Relaxed structures: Hf2ZrSSe5

In Hf2ZrSSe5, a fraction x of the Se atoms was replaced by Te. Every composition used one cell of 9 atoms with 5 of these sites, and the atoms and the lattice relaxed.

Hf2ZrSSe5 (Cm), relaxed in rev-vdW-DF2 (VASP):
{"group": "Cm", "cell": {"a": 19.346, "b": 3.727, "c": 6.122, "beta": 90.16}, "sites": [["Hf", "2a", 0.1653, 0.5, 0.0024], ["Hf", "2a", 0.3333, 0, 0.0029], ["S", "2a", 0.0571, 0.5, 0.2354], ["Se", "2a", 0.1116, 0, 0.739], ["Se", "2a", 0.2215, 0, 0.2603], ["Se", "2a", 0.2776, 0.5, 0.745], ["Se", "2a", 0.3888, 0.5, 0.264], ["Se", "2a", 0.4437, 0, 0.7431], ["Zr", "2a", 0.001, 0, 0.0079]]}

Hf2ZrSTeSe4 (Cm), relaxed in rev-vdW-DF2 (VASP):
{"group": "Cm", "cell": {"a": 19.526, "b": 3.753, "c": 6.279, "beta": 90.72}, "sites": [["Hf", "2a", 0.1655, 0.5, 0.9914], ["Hf", "2a", 0.3304, 0, 0.9921], ["S", "2a", 0.0565, 0.5, 0.7671], ["Se", "2a", 0.1147, 0, 0.247], ["Se", "2a", 0.2202, 0, 0.739], ["Se", "2a", 0.2774, 0.5, 0.2449], ["Se", "2a", 0.3875, 0.5, 0.747], ["Te", "2a", 0.4452, 0, 0.2872], ["Zr", "2a", 0.0027, 0, 0.9843]]}

Hf2ZrSTe3Se2 (Cm), relaxed in rev-vdW-DF2 (VASP):
{"group": "Cm", "cell": {"a": 19.794, "b": 3.802, "c": 6.53, "beta": 93.08}, "sites": [["Hf", "2a", 0.1643, 0.5, 0.9931], ["Hf", "2a", 0.3344, 0, 0.9965], ["S", "2a", 0.061, 0.5, 0.2057], ["Se", "2a", 0.2754, 0.5, 0.7673], ["Se", "2a", 0.4384, 0, 0.763], ["Te", "2a", 0.1055, 0, 0.704], ["Te", "2a", 0.2244, 0, 0.2769], ["Te", "2a", 0.3955, 0.5, 0.2892], ["Zr", "2a", 0.0011, 0, 0.0042]]}

Hf2ZrSTe4Se (Cm), relaxed in rev-vdW-DF2 (VASP):
{"group": "Cm", "cell": {"a": 19.997, "b": 3.843, "c": 6.623, "beta": 90.98}, "sites": [["Hf", "2a", 0.1647, 0.5, 0.0016], ["Hf", "2a", 0.3314, 0, 0.9963], ["S", "2a", 0.059, 0.5, 0.2094], ["Se", "2a", 0.276, 0.5, 0.7723], ["Te", "2a", 0.1108, 0, 0.7195], ["Te", "2a", 0.2216, 0, 0.2779], ["Te", "2a", 0.3906, 0.5, 0.276], ["Te", "2a", 0.4424, 0, 0.7322], ["Zr", "2a", 0.0034, 0, 0.0148]]}

Hf2ZrSTe5 (Cm), relaxed in r2SCAN+D3(BJ) (VASP):
{"group": "Cm", "cell": {"a": 20.351, "b": 3.923, "c": 6.707, "beta": 90.75}, "sites": [["Hf", "2a", 0.1621, 0.5, 0.0052], ["Hf", "2a", 0.3339, 0, 0.0093], ["S", "2a", 0.0581, 0.5, 0.2036], ["Te", "2a", 0.1102, 0, 0.7315], ["Te", "2a", 0.2204, 0, 0.2645], ["Te", "2a", 0.2766, 0.5, 0.7492], ["Te", "2a", 0.3914, 0.5, 0.2733], ["Te", "2a", 0.4435, 0, 0.7465], ["Zr", "2a", 0.0038, 0, 0.0168]]}

Hf2ZrSTe5 (Cm), relaxed in rev-vdW-DF2 (VASP):
{"group": "Cm", "cell": {"a": 20.168, "b": 3.881, "c": 6.659, "beta": 90.59}, "sites": [["Hf", "2a", 0.1619, 0.5, 0.0056], ["Hf", "2a", 0.3342, 0, 0.0083], ["S", "2a", 0.0578, 0.5, 0.2122], ["Te", "2a", 0.1099, 0, 0.7241], ["Te", "2a", 0.2205, 0, 0.2712], ["Te", "2a", 0.2766, 0.5, 0.7409], ["Te", "2a", 0.3911, 0.5, 0.28], ["Te", "2a", 0.4441, 0, 0.7396], ["Zr", "2a", 0.004, 0, 0.0181]]}
